Relaxed structures: BaSrTi2O6

Biaxial strain was applied to BaSrTi2O6 in the (001) plane. Positive strain is tensile. The atoms and the rest of the lattice relaxed, so that the only stress is the imposed one.

BaSrTi2O6 (P4/mmm), unstable to distortion according to a learned potential, relaxed in LDA (VASP):
{"group": "P4/mmm", "cell": {"a": 5.529, "c": 3.903}, "sites": [["Ba", "1a", 0, 0, 0], ["O", "2f", 0, 0.5, 0], ["O", "4k", 0.2542, 0.2542, 0.5], ["Sr", "1c", 0.5, 0.5, 0], ["Ti", "2e", 0, 0.5, 0.5]]}

BaSrTi2O6 (P4/mmm), -1.5% biaxial strain in the (001) plane, relaxed in LDA (VASP):
{"group": "P4/mmm", "cell": {"a": 5.446, "c": 3.942}, "sites": [["Ba", "1a", 0, 0, 0], ["O", "2f", 0, 0.5, 0], ["O", "4k", 0.2542, 0.2542, 0.5], ["Sr", "1c", 0.5, 0.5, 0], ["Ti", "2e", 0, 0.5, 0.5]]}

BaSrTi2O6 (P4/mmm), -0.75% biaxial strain in the (001) plane, relaxed in LDA (VASP):
{"group": "P4/mmm", "cell": {"a": 5.488, "c": 3.922}, "sites": [["Ba", "1a", 0, 0, 0], ["O", "2f", 0, 0.5, 0], ["O", "4k", 0.2542, 0.2542, 0.5], ["Sr", "1c", 0.5, 0.5, 0], ["Ti", "2e", 0, 0.5, 0.5]]}

BaSrTi2O6 (P4/mmm), +0.75% biaxial strain in the (001) plane, relaxed in LDA (VASP):
{"group": "P4/mmm", "cell": {"a": 5.571, "c": 3.885}, "sites": [["Ba", "1a", 0, 0, 0], ["O", "2f", 0, 0.5, 0], ["O", "4k", 0.2543, 0.2543, 0.5], ["Sr", "1c", 0.5, 0.5, 0], ["Ti", "2e", 0, 0.5, 0.5]]}

BaSrTi2O6 (P4/mmm), +1.5% biaxial strain in the (001) plane, relaxed in LDA (VASP):
{"group": "P4/mmm", "cell": {"a": 5.612, "c": 3.868}, "sites": [["Ba", "1a", 0, 0, 0], ["O", "2f", 0, 0.5, 0], ["O", "4k", 0.2543, 0.2543, 0.5], ["Sr", "1c", 0.5, 0.5, 0], ["Ti", "2e", 0, 0.5, 0.5]]}

BaSrTi2O6 (P4/mmm), +1.5% biaxial strain in the (001) plane, other dimensions held, relaxed in LDA (VASP):
{"group": "P4/mmm", "cell": {"a": 5.612, "c": 3.903}, "sites": [["Ba", "1a", 0, 0, 0], ["O", "2f", 0, 0.5, 0], ["O", "4k", 0.2541, 0.2541, 0.5], ["Sr", "1c", 0.5, 0.5, 0], ["Ti", "2e", 0, 0.5, 0.5]]}
